Relaxed structures from a DFT study of interstitial Ag in ZrO2 (P42/nmc)

They can include metastable forms and reference structures, such as a clean host or a free molecule. Learned potentials proposed many of the starting structures, and made any amorphous part.

A periodic cell (AgO40Zr20, charge +1), relaxed in r2SCAN:
61
Lattice="3.6008 7.2017 -5.2272 3.6008 7.2017 5.2272 7.2017 -3.6008 -5.2272" pbc="T T T"
O 9.865 2.704 -8.073
O 8.105 4.526 -7.606
Zr 9.919 4.466 -6.558
Zr 6.338 4.516 -6.522
O 6.313 6.356 -5.604
O 6.278 2.702 -5.473
O 9.933 2.697 -5.475
O 13.479 9.842 -5.481
O 9.938 6.226 -5.442
O 8.11 0.935 -5.008
O 4.503 4.478 -5.049
O 8.101 4.461 -5.009
O 11.635 8.106 -4.981
O 8.371 8.093 -4.843
Zr 11.702 9.903 -3.957
Zr 7.974 -0.766 -3.904
Zr 4.535 2.716 -3.924
Zr 8.102 2.698 -3.894
Zr 4.365 6.171 -3.947
Zr 8.236 6.163 -3.904
Zr 11.689 6.336 -3.926
Ag 6.307 8.099 -3.925
Zr 8.238 10.034 -3.949
O 6.296 6.033 -3.009
O 6.311 10.156 -2.997
O 2.69 2.64 -2.947
O 9.9 2.628 -2.872
O 6.306 2.766 -2.87
O 6.282 -0.904 -2.803
O 9.927 6.299 -2.802
O 9.939 9.894 -2.843
O 8.042 0.926 -2.372
O 4.427 4.47 -2.411
O 8.167 4.47 -2.374
O 11.702 8.075 -2.377
O 8.179 11.734 -2.412
O 4.554 0.939 -2.336
O 4.558 8.088 -2.251
O 8.05 8.1 -2.244
Zr 2.701 0.901 -1.531
Zr 6.289 4.51 -1.407
Zr 6.32 11.698 -1.405
Zr 2.668 4.486 -1.296
Zr 9.889 8.136 -1.329
Zr 6.296 0.886 -1.218
Zr 9.91 4.519 -1.22
Zr 6.303 8.108 -1.093
O 2.708 2.647 -0.372
O 6.331 2.764 -0.253
O 6.347 6.252 -0.288
O 6.261 9.957 -0.28
O 9.874 6.376 -0.213
O 4.505 4.525 0.177
O 8.171 4.499 0.246
O 4.56 8.092 0.325
O 8.043 8.114 0.328
O 0.646 0.908 0.375
Zr 4.47 6.288 1.302
Zr 8.118 6.269 1.302
O 6.314 6.36 2.277
O 4.451 8.059 2.887

A periodic cell (AgO40Zr20, charge +3), relaxed in r2SCAN:
61
Lattice="3.6008 7.2017 -5.2272 3.6008 7.2017 5.2272 7.2017 -3.6008 -5.2272" pbc="T T T"
O 9.776 2.66 -7.979
O 8.072 4.511 -7.616
Zr 6.301 4.494 -6.532
Zr 9.886 4.498 -6.535
O 6.378 6.513 -5.698
O 6.275 2.688 -5.485
O 9.88 2.728 -5.403
O 9.906 6.295 -5.429
O 13.515 9.902 -5.362
O 8.093 0.929 -5.016
O 4.556 4.53 -5.044
O 8.039 4.487 -5.012
O 11.675 8.162 -5.043
O 8.294 8.099 -4.743
Ag 6.322 7.984 -4.359
Zr 4.628 2.704 -3.985
Zr 11.677 6.373 -4.013
Zr 8.24 10.098 -3.979
Zr 7.929 -0.77 -3.921
Zr 8.127 2.723 -3.935
Zr 11.649 9.919 -3.91
Zr 4.307 6.143 -3.764
Zr 8.275 6.143 -3.795
O 6.31 9.596 -3.12
O 6.281 6.005 -3.015
O 6.273 -0.948 -2.799
O 9.872 2.644 -2.794
O 6.367 2.713 -2.849
O 9.996 6.225 -2.781
O 9.888 9.903 -2.803
O 8.146 0.772 -2.402
O 4.612 0.934 -2.418
O 4.404 4.426 -2.399
O 8.167 4.479 -2.366
O 11.664 8.049 -2.417
O 8.066 11.632 -2.426
O 4.491 7.88 -2.255
O 8.08 7.828 -2.247
Zr 2.717 1.008 -1.784
Zr 6.27 4.522 -1.38
Zr 6.364 0.891 -1.312
Zr 9.895 4.486 -1.266
Zr 2.617 4.55 -1.29
Zr 9.866 8.074 -1.325
Zr 6.327 11.817 -1.269
Zr 6.293 8.093 -1.224
O 2.694 2.676 -0.518
O 6.273 9.959 -0.448
O 6.327 6.262 -0.292
O 6.251 2.715 -0.238
O 9.912 6.292 -0.187
O 8.105 4.467 0.213
O 4.472 4.564 0.167
O 4.53 8.12 0.273
O 8.069 8.096 0.277
O 0.752 0.872 0.455
Zr 8.084 6.247 1.258
Zr 4.433 6.345 1.283
O 6.309 9.819 2.088
O 6.281 6.293 2.267
O 4.429 8.008 2.834

A periodic cell (AgO40Zr20, charge +3, atomic moments summing to 1.8 μB), relaxed in r2SCAN:
61
Lattice="3.6008 7.2017 -5.2272 3.6008 7.2017 5.2272 7.2017 -3.6008 -5.2272" pbc="T T T"
O 9.798 2.627 -7.98
O 8.085 4.516 -7.604
Zr 6.317 4.477 -6.503
Zr 9.882 4.477 -6.531
O 6.356 6.449 -5.702
O 6.298 2.668 -5.434
O 9.894 2.701 -5.425
O 9.924 6.244 -5.409
O 13.487 9.846 -5.399
O 8.155 0.883 -4.975
O 4.56 4.505 -5.009
O 8.05 4.474 -4.992
O 11.636 8.123 -4.987
O 8.357 8.095 -4.817
Ag 6.297 8.055 -4.295
Zr 11.703 6.331 -3.963
Zr 7.898 -0.805 -3.852
Zr 4.596 2.688 -3.948
Zr 8.1 2.687 -3.921
Zr 8.304 6.169 -3.855
Zr 11.669 9.899 -3.906
Zr 8.259 10.034 -3.88
Zr 4.279 6.155 -3.836
O 6.286 6.28 -3.085
O 2.72 2.687 -2.988
O 6.292 9.793 -3.018
O 6.231 -0.907 -2.767
O 6.345 2.713 -2.813
O 9.85 2.668 -2.8
O 9.967 6.253 -2.766
O 9.932 9.919 -2.767
O 8.098 0.81 -2.359
O 4.585 0.935 -2.426
O 4.477 4.51 -2.373
O 8.105 4.549 -2.366
O 11.68 8.037 -2.358
O 8.094 11.665 -2.382
O 4.472 8.025 -2.297
O 8.096 8.027 -2.299
Zr 2.703 0.895 -1.772
Zr 6.321 0.882 -1.253
Zr 2.649 4.484 -1.277
Zr 6.285 4.459 -1.32
Zr 9.877 4.493 -1.257
Zr 9.874 8.082 -1.308
Zr 6.307 11.743 -1.302
Zr 6.286 8.106 -1.214
O 2.704 2.526 -0.416
O 6.328 6.245 -0.354
O 6.265 9.949 -0.332
O 6.29 2.738 -0.191
O 9.872 6.326 -0.175
O 4.437 4.492 0.219
O 8.138 4.46 0.231
O 4.563 8.089 0.276
O 8.031 8.105 0.268
O 0.645 0.877 0.405
Zr 4.401 6.304 1.277
Zr 8.088 6.257 1.251
O 6.273 6.31 2.218
O 4.418 8.044 2.817

A periodic cell (AgO40Zr20, charge -1), relaxed in r2SCAN:
61
Lattice="3.6008 7.2017 -5.2272 3.6008 7.2017 5.2272 7.2017 -3.6008 -5.2272" pbc="T T T"
O 9.803 2.667 -8.054
O 8.088 4.532 -7.612
Zr 9.851 4.444 -6.528
Zr 6.332 4.471 -6.534
O 6.373 6.312 -5.666
O 6.265 2.698 -5.469
O 9.934 2.673 -5.452
O 9.953 6.185 -5.451
O 13.392 9.846 -5.471
O 8.098 0.917 -4.978
O 8.109 4.43 -4.989
O 4.474 4.503 -5.025
O 11.645 8.056 -4.959
O 8.5 8.056 -4.876
Ag 6.278 8.013 -4.028
Zr 11.657 9.891 -4.001
Zr 8.059 -0.856 -3.898
Zr 4.51 2.72 -3.943
Zr 4.341 6.214 -3.892
Zr 8.182 6.167 -3.899
Zr 11.665 6.274 -3.929
Zr 8.152 9.921 -3.932
Zr 8.1 2.672 -3.841
O 2.68 2.595 -2.985
O 6.264 5.849 -3.019
O 6.314 10.342 -2.968
O 9.925 2.675 -2.861
O 6.271 2.751 -2.885
O 6.303 -0.897 -2.812
O 9.908 6.238 -2.819
O 9.919 9.889 -2.846
O 4.563 0.928 -2.365
O 4.374 4.431 -2.381
O 8.132 4.421 -2.352
O 11.677 8.024 -2.369
O 8.202 11.79 -2.378
O 8.058 0.993 -2.339
O 4.457 8.042 -2.218
O 8.111 8.064 -2.241
Zr 2.725 0.893 -1.545
Zr 6.254 4.479 -1.379
Zr 6.337 11.707 -1.363
Zr 2.632 4.509 -1.298
Zr 9.891 4.503 -1.252
Zr 9.907 8.122 -1.3
Zr 6.311 0.841 -1.245
Zr 6.289 8.099 -1.211
O 2.697 2.676 -0.424
O 6.37 2.717 -0.271
O 6.317 6.268 -0.347
O 6.274 9.922 -0.317
O 9.834 6.373 -0.236
O 4.523 4.48 0.211
O 8.109 4.512 0.251
O 4.567 8.063 0.324
O 8.037 8.12 0.303
O 0.447 0.884 0.376
Zr 4.493 6.252 1.288
Zr 8.155 6.297 1.28
O 6.333 6.402 2.22
O 4.468 8.067 2.906

A periodic cell (AgO40Zr20, atomic moments summing to 0.9 μB), relaxed in r2SCAN:
61
Lattice="3.6008 7.2017 -5.2272 3.6008 7.2017 5.2272 7.2017 -3.6008 -5.2272" pbc="T T T"
O 9.81 2.669 -8.061
O 8.089 4.526 -7.612
Zr 9.88 4.445 -6.549
Zr 6.329 4.489 -6.53
O 6.375 6.334 -5.632
O 6.255 2.693 -5.482
O 9.942 2.678 -5.466
O 13.416 9.832 -5.468
O 9.936 6.19 -5.444
O 8.1 0.927 -5
O 8.107 4.425 -5.006
O 4.488 4.494 -5.042
O 11.624 8.066 -4.966
O 8.408 8.06 -4.879
Ag 6.277 8.066 -3.954
Zr 11.659 9.889 -3.989
Zr 8.019 -0.821 -3.913
Zr 4.519 2.71 -3.943
Zr 8.1 2.668 -3.866
Zr 8.208 6.139 -3.92
Zr 4.32 6.18 -3.914
Zr 11.676 6.294 -3.915
Zr 8.185 9.966 -3.94
O 2.689 2.61 -2.963
O 6.274 5.967 -3.027
O 6.31 10.25 -2.953
O 9.912 2.662 -2.862
O 6.283 2.767 -2.889
O 6.294 -0.919 -2.8
O 9.903 6.254 -2.815
O 9.922 9.877 -2.846
O 4.564 0.928 -2.361
O 8.047 0.965 -2.356
O 8.139 4.445 -2.368
O 4.393 4.453 -2.402
O 11.68 8.023 -2.368
O 8.192 11.766 -2.4
O 8.062 8.074 -2.262
O 4.507 8.02 -2.242
Zr 2.722 0.887 -1.539
Zr 6.262 4.487 -1.398
Zr 6.331 11.694 -1.385
Zr 2.64 4.486 -1.292
Zr 9.883 8.116 -1.317
Zr 6.304 0.844 -1.232
Zr 9.901 4.499 -1.24
Zr 6.29 8.101 -1.138
O 2.685 2.65 -0.392
O 6.346 2.728 -0.271
O 6.319 6.252 -0.324
O 6.269 9.938 -0.288
O 9.847 6.363 -0.227
O 4.508 4.49 0.187
O 8.129 4.498 0.244
O 4.565 8.073 0.327
O 8.035 8.107 0.307
O 0.538 0.867 0.367
Zr 4.484 6.258 1.289
Zr 8.144 6.275 1.291
O 6.326 6.386 2.241
O 4.464 8.066 2.902

A periodic cell (AgO40Zr20, charge +2, atomic moments summing to 0.9 μB), relaxed in r2SCAN:
61
Lattice="3.6008 7.2017 -5.2272 3.6008 7.2017 5.2272 7.2017 -3.6008 -5.2272" pbc="T T T"
O 9.8 2.66 -8.031
O 8.069 4.498 -7.614
Zr 9.89 4.476 -6.56
Zr 6.308 4.511 -6.526
O 6.348 6.435 -5.642
O 6.275 2.692 -5.494
O 9.9 2.706 -5.446
O 9.923 6.243 -5.448
O 13.484 9.844 -5.438
O 8.1 0.921 -5.008
O 4.533 4.5 -5.05
O 8.072 4.466 -5.02
O 11.633 8.126 -5.008
O 8.358 8.098 -4.842
Ag 6.305 8.011 -4.165
Zr 4.578 2.71 -3.966
Zr 11.692 6.346 -3.977
Zr 8.226 10.055 -3.991
Zr 7.942 -0.785 -3.92
Zr 8.111 2.707 -3.925
Zr 4.315 6.154 -3.855
Zr 8.27 6.152 -3.859
Zr 11.655 9.914 -3.945
O 6.283 5.988 -3.051
O 2.702 2.599 -3.039
O 6.306 9.83 -3.017
O 6.332 2.723 -2.87
O 6.273 -0.963 -2.814
O 9.881 2.628 -2.846
O 9.971 6.234 -2.799
O 9.894 9.87 -2.841
O 8.094 0.823 -2.388
O 4.588 0.902 -2.408
O 4.408 4.441 -2.41
O 8.165 4.47 -2.378
O 11.679 8.037 -2.392
O 8.111 11.67 -2.424
O 4.523 7.931 -2.281
O 8.054 7.909 -2.29
Zr 2.72 0.948 -1.663
Zr 6.282 4.528 -1.412
Zr 6.315 0.892 -1.255
Zr 2.637 4.519 -1.296
Zr 9.863 8.103 -1.344
Zr 6.314 11.748 -1.347
Zr 9.907 4.5 -1.246
Zr 6.293 8.12 -1.181
O 2.723 2.66 -0.44
O 6.3 2.753 -0.264
O 6.348 6.267 -0.318
O 6.26 9.962 -0.343
O 9.88 6.343 -0.212
O 4.493 4.547 0.171
O 8.151 4.483 0.227
O 4.549 8.1 0.28
O 8.054 8.114 0.266
O 0.655 0.889 0.393
Zr 4.448 6.321 1.287
Zr 8.101 6.271 1.263
O 6.296 6.318 2.261
O 4.447 8.009 2.857

A periodic cell (AgO40Zr20, charge +4, atomic moments summing to 0.9 μB), relaxed in r2SCAN:
61
Lattice="3.6008 7.2017 -5.2272 3.6008 7.2017 5.2272 7.2017 -3.6008 -5.2272" pbc="T T T"
O 9.763 2.621 -7.937
O 8.075 4.515 -7.622
Zr 6.309 4.475 -6.525
Zr 9.881 4.499 -6.519
O 6.388 6.531 -5.772
O 6.308 2.676 -5.444
O 9.879 2.713 -5.396
O 9.913 6.3 -5.408
O 13.513 9.912 -5.335
O 8.143 0.891 -5.002
O 4.569 4.536 -5.028
O 8.04 4.498 -5.01
O 11.682 8.164 -5.034
O 8.279 8.1 -4.771
Ag 6.313 8.006 -4.437
Zr 4.644 2.695 -3.981
Zr 11.7 6.371 -4.017
Zr 7.899 -0.791 -3.88
Zr 8.117 2.713 -3.948
Zr 11.655 9.915 -3.889
Zr 8.255 10.071 -3.904
Zr 4.258 6.157 -3.766
Zr 8.329 6.168 -3.818
O 2.734 2.68 -3.098
O 6.289 6.248 -3.129
O 6.295 9.572 -3.133
O 6.247 -0.938 -2.773
O 6.379 2.704 -2.809
O 9.836 2.674 -2.766
O 10.007 6.222 -2.767
O 9.911 9.912 -2.758
O 4.627 0.932 -2.458
O 8.145 0.752 -2.391
O 4.476 4.492 -2.382
O 8.106 4.554 -2.374
O 11.673 8.023 -2.394
O 8.059 11.635 -2.406
O 4.455 7.919 -2.275
O 8.113 7.902 -2.276
Zr 2.717 0.955 -1.888
Zr 6.367 0.882 -1.317
Zr 6.284 4.445 -1.302
Zr 2.635 4.52 -1.283
Zr 9.871 4.487 -1.296
Zr 9.875 8.064 -1.313
Zr 6.29 8.085 -1.25
Zr 6.322 11.813 -1.247
O 2.713 2.555 -0.506
O 6.309 6.243 -0.357
O 6.264 9.953 -0.444
O 6.246 2.7 -0.186
O 9.9 6.283 -0.166
O 8.086 4.45 0.205
O 4.436 4.512 0.201
O 4.537 8.112 0.267
O 8.051 8.101 0.257
O 0.752 0.868 0.437
Zr 8.09 6.245 1.234
Zr 4.392 6.335 1.273
O 6.272 6.293 2.207
O 4.415 8.006 2.81

A periodic cell (AgO40Zr20, charge +4, atomic moments summing to 2.7 μB), relaxed in r2SCAN:
61
Lattice="3.6008 7.2017 -5.2272 3.6008 7.2017 5.2272 7.2017 -3.6008 -5.2272" pbc="T T T"
O 9.8 2.646 -8.016
O 8.058 4.524 -7.665
Zr 9.821 4.468 -6.559
Zr 6.317 4.441 -6.523
O 6.67 6.458 -5.691
O 9.89 2.663 -5.468
O 6.304 2.62 -5.428
O 9.858 6.253 -5.446
O 13.496 9.872 -5.416
O 8.079 4.364 -5.055
O 8.19 0.779 -5.036
O 4.617 4.547 -5.046
O 11.616 8.14 -5.04
O 8.494 8.088 -4.369
Ag 6.406 8.068 -4.304
Zr 8.094 2.585 -3.951
Zr 4.586 2.712 -3.95
Zr 11.667 6.359 -3.993
Zr 8.259 6.031 -3.915
Zr 4.278 6.201 -3.868
Zr 11.648 9.898 -3.933
Zr 8.239 10.139 -3.898
Zr 7.858 -0.897 -3.838
O 6.288 6.34 -3.062
O 2.687 2.664 -2.998
O 6.293 9.776 -3.014
O 6.185 -0.909 -2.79
O 9.835 2.636 -2.83
O 6.345 2.699 -2.83
O 9.934 6.278 -2.773
O 9.936 9.916 -2.76
O 8.072 0.787 -2.401
O 4.558 0.952 -2.424
O 4.49 4.505 -2.441
O 8.097 4.521 -2.415
O 11.732 8.037 -2.425
O 4.407 8.072 -2.408
O 8.088 11.677 -2.406
O 8.092 8.074 -2.001
Zr 2.653 0.885 -1.786
Zr 6.314 0.884 -1.291
Zr 2.716 4.457 -1.309
Zr 6.285 4.459 -1.327
Zr 9.862 4.502 -1.305
Zr 10.031 8.049 -1.307
Zr 6.292 11.761 -1.317
Zr 6.15 8.132 -1.211
O 3.022 2.505 -0.43
O 6.294 6.269 -0.363
O 6.239 9.98 -0.33
O 6.227 2.723 -0.219
O 9.858 6.29 -0.167
O 0.809 0.874 0.225
O 8.081 4.452 0.176
O 4.479 4.559 0.162
O 4.488 8.115 0.195
O 7.97 8.106 0.265
Zr 8.035 6.234 1.228
Zr 4.381 6.34 1.242
O 6.234 6.321 2.225
O 4.38 8.053 2.732

A periodic cell (AgO40Zr20, charge +2, atomic moments summing to 0.9 μB), relaxed in r2SCAN:
61
Lattice="3.6008 7.2017 -5.2272 3.6008 7.2017 5.2272 7.2017 -3.6008 -5.2272" pbc="T T T"
O 9.862 2.7 -8.059
O 8.102 4.526 -7.611
Zr 9.916 4.469 -6.557
Zr 6.333 4.514 -6.521
O 6.318 6.363 -5.599
O 6.278 2.699 -5.469
O 9.932 2.7 -5.469
O 13.506 9.856 -5.47
O 9.924 6.246 -5.435
O 4.509 4.471 -5.055
O 8.107 0.938 -5.019
O 8.102 4.459 -5.021
O 11.642 8.121 -4.992
O 8.316 8.098 -4.83
Zr 7.949 -0.753 -3.906
Zr 4.549 2.704 -3.925
Zr 8.102 2.699 -3.912
Zr 4.353 6.145 -3.94
Zr 8.262 6.153 -3.912
Zr 11.702 6.349 -3.926
Ag 6.305 8.098 -3.923
Zr 11.702 9.903 -3.939
Zr 8.249 10.058 -3.945
O 6.301 6.091 -3.025
O 6.307 10.103 -3.015
O 2.701 2.649 -2.941
O 9.886 2.636 -2.858
O 6.32 2.761 -2.859
O 6.273 -0.908 -2.796
O 9.935 6.305 -2.796
O 9.941 9.897 -2.832
O 8.056 0.901 -2.38
O 4.449 4.484 -2.417
O 8.153 4.499 -2.383
O 11.704 8.074 -2.382
O 8.157 11.72 -2.418
O 4.559 0.94 -2.346
O 4.563 8.086 -2.255
O 8.039 8.102 -2.254
Zr 2.703 0.9 -1.545
Zr 6.287 4.498 -1.384
Zr 6.321 11.709 -1.384
Zr 2.672 4.487 -1.294
Zr 9.89 8.131 -1.331
Zr 6.307 0.884 -1.239
Zr 9.899 4.52 -1.242
Zr 6.301 8.106 -1.077
O 2.704 2.638 -0.366
O 6.345 6.247 -0.281
O 6.263 9.96 -0.275
O 6.307 2.751 -0.244
O 9.889 6.354 -0.206
O 4.499 4.533 0.171
O 8.165 4.484 0.233
O 4.553 8.101 0.32
O 8.053 8.104 0.319
O 0.705 0.904 0.394
Zr 4.456 6.299 1.302
Zr 8.107 6.255 1.301
O 6.304 6.351 2.283
O 4.447 8.06 2.883

A periodic cell (AgO40Zr20, charge -1), relaxed in r2SCAN:
61
Lattice="3.6008 7.2017 -5.2272 3.6008 7.2017 5.2272 7.2017 -3.6008 -5.2272" pbc="T T T"
O 9.926 2.912 -8.09
O 8.09 4.602 -7.444
Zr 10.092 4.574 -6.721
Zr 6.349 4.377 -6.322
O 6.334 6.359 -5.566
O 13.883 9.898 -5.617
O 9.671 6.2 -5.502
O 6.347 2.492 -5.362
O 9.898 2.978 -5.424
O 7.918 8.309 -5.127
O 4.793 4.443 -4.853
O 8.341 1.011 -4.681
O 7.798 4.514 -4.707
O 10.515 8.112 -4.4
Zr 8.182 -0.921 -4.083
Zr 8.016 6.493 -4.103
Zr 4.553 2.435 -4.029
Zr 4.564 6.364 -4.023
Zr 11.383 6.231 -3.888
Zr 8.199 10.008 -3.89
Zr 11.558 9.901 -3.828
Zr 8.033 2.775 -3.716
O 6.347 10.191 -3.093
O 6.437 -0.899 -2.877
O 9.919 2.641 -2.902
O 6.336 6.217 -2.874
O 9.629 6.184 -2.764
O 6.175 2.689 -2.744
O 8.038 8.152 -2.565
O 9.861 9.963 -2.639
O 4.69 8.155 -2.544
O 4.583 0.821 -2.42
O 4.29 4.524 -2.355
O 8.299 11.862 -2.42
O 8.021 4.221 -2.08
O 11.66 8.106 -2.125
O 8.08 1.061 -1.914
Zr 2.658 0.961 -1.482
Zr 6.46 11.723 -1.498
Zr 6.091 4.528 -1.419
Zr 9.766 8.027 -1.397
Zr 6.354 8.007 -1.305
Zr 6.233 1.017 -1.155
Zr 9.847 4.49 -1.246
Zr 2.614 4.745 -1.083
O 2.503 2.794 -0.559
O 6.886 9.829 -0.641
O 6.221 6.23 -0.278
O 10.12 6.341 -0.277
O 6.277 2.95 -0.123
O 4.596 8.26 0.039
O 1.023 0.913 0.139
O 8.142 7.856 0.127
O 4.336 4.574 0.252
O 8.404 4.485 0.434
Ag 6.083 11.551 1.125
Zr 4.514 6.392 1.296
Zr 8.166 6.228 1.434
O 6.274 9.437 1.995
O 6.314 6.515 2.238
O 4.351 8.126 2.745

A periodic cell (AgO96Zr48, charge +1), relaxed in r2SCAN:
145
Lattice="0 -7.2017 10.4544 7.2017 -10.8025 0 7.2017 10.8025 0" pbc="T T T"
O 8.099 -6.278 0.235
O 4.508 -2.725 0.226
O 4.509 4.529 0.236
O 8.098 8.08 0.228
O 4.474 -6.295 0.259
O 8.132 -2.706 0.291
O 11.675 -2.705 0.291
O 8.088 0.902 0.263
O 11.717 0.902 0.263
O 8.13 4.508 0.258
O 7.854 -9.899 0.358
O 4.756 0.903 0.362
Zr 7.974 -7.974 1.315
Zr 4.507 -4.52 1.306
Zr 8.104 -4.483 1.32
Zr 11.703 -4.481 1.321
Zr 0.769 -1.026 1.309
Zr 4.634 -1.028 1.309
Zr 8.131 -0.896 1.303
Zr 11.675 -0.896 1.304
Ag 2.703 0.897 1.301
Zr 8.126 2.704 1.293
Zr 11.678 2.703 1.293
Zr 4.629 2.831 1.311
Zr 8.098 6.284 1.305
O 2.701 -1.143 2.243
O 9.903 -7.869 2.261
O 2.701 -4.46 2.321
O 6.304 -4.503 2.346
O 9.902 2.701 2.332
O 6.302 6.3 2.346
O 6.262 -8.091 2.381
O 9.904 -4.539 2.357
O 6.344 -0.909 2.384
O 9.903 -0.899 2.361
O 13.463 -0.907 2.385
O 6.341 2.711 2.381
O 4.49 -6.28 2.864
O 8.055 -6.295 2.883
O 0.848 -2.71 2.867
O 4.555 -2.709 2.866
O 8.117 -2.723 2.886
O 11.69 -2.722 2.887
O 8.101 0.902 2.873
O 11.704 0.902 2.874
O 4.55 4.509 2.883
O 8.114 4.523 2.863
O 8.148 -9.902 2.992
O 4.456 0.894 2.994
Zr 6.298 -9.904 3.934
Zr 2.701 -6.297 3.916
Zr 6.273 -6.297 3.939
Zr 9.903 -6.293 3.886
Zr 2.702 -2.704 3.865
Zr 6.326 -2.698 3.941
Zr 9.903 -2.706 3.937
Zr 13.481 -2.699 3.942
Zr 6.306 0.897 3.934
Zr 9.902 0.901 3.91
Zr 6.332 4.505 3.939
Zr 2.701 0.912 4.136
O 2.701 -4.499 4.911
O 9.903 2.698 4.923
O 6.316 -11.694 4.977
O 6.309 -8.107 4.981
O 9.903 -8.063 4.991
O 6.296 -4.499 4.971
O 9.903 -4.498 4.964
O 13.511 -4.499 4.971
O 2.701 -0.927 4.977
O 6.288 -0.892 4.977
O 9.903 -0.899 4.967
O 6.295 2.694 4.98
O 4.51 -9.905 5.476
O 4.508 -6.302 5.477
O 8.094 -6.292 5.497
O 11.71 -6.292 5.496
O 0.896 -2.699 5.473
O 4.507 -2.7 5.473
O 8.095 -2.699 5.495
O 11.71 -2.699 5.496
O 8.094 0.897 5.475
O 8.097 4.5 5.476
O 8.138 -9.896 5.573
O 4.466 0.907 5.575
Zr 4.533 -8.111 6.508
Zr 0.871 -4.489 6.503
Zr 4.531 -4.488 6.505
Zr 8.108 -4.503 6.541
Zr 11.697 -4.503 6.541
Zr 8.109 -0.897 6.529
Zr 11.697 -0.897 6.529
Zr 8.071 2.691 6.508
Zr 8.102 -11.726 6.553
Zr 8.1 -8.068 6.57
Zr 11.705 -8.068 6.571
Zr 4.503 -0.924 6.552
O 2.701 -8.061 7.489
O 2.701 -4.53 7.489
O 6.297 -11.706 7.58
O 9.903 -11.721 7.588
O 6.307 -8.099 7.597
O 9.903 -8.104 7.603
O 6.314 -4.492 7.582
O 9.903 -4.503 7.581
O 13.492 -4.493 7.582
O 6.308 -0.903 7.581
O 9.903 -0.879 7.567
O 6.297 2.702 7.596
O 8.103 -13.515 8.087
O 4.499 -9.883 8.08
O 8.107 -9.92 8.144
O 0.865 -6.295 8.085
O 4.537 -6.295 8.086
O 8.105 -6.304 8.118
O 11.701 -6.304 8.117
O 4.502 -2.711 8.087
O 8.113 -2.683 8.099
O 11.692 -2.684 8.1
O 4.498 0.883 8.145
O 8.105 0.919 8.08
Zr 2.7 -6.297 8.925
Zr 6.29 -13.483 9.12
Zr 2.701 -9.893 9.122
Zr 6.302 -9.923 9.128
Zr 9.903 -6.304 9.146
Zr 2.702 -2.701 9.134
Zr 6.314 -2.679 9.121
Zr 6.303 0.881 9.128
Zr 9.903 -9.914 9.171
Zr 6.304 -6.3 9.194
Zr 13.502 -6.301 9.193
Zr 9.902 -2.687 9.153
O 2.702 -8.045 10.067
O 2.711 -4.552 10.074
O 6.271 -15.252 10.198
O 6.304 -11.705 10.19
O 9.903 -11.72 10.194
O 6.336 -8.151 10.205
O 9.903 -8.093 10.211
O 13.473 -8.149 10.205
O 9.904 -4.505 10.189
O 6.332 -4.449 10.198
O 6.304 -0.9 10.19
O 9.903 -0.882 10.167
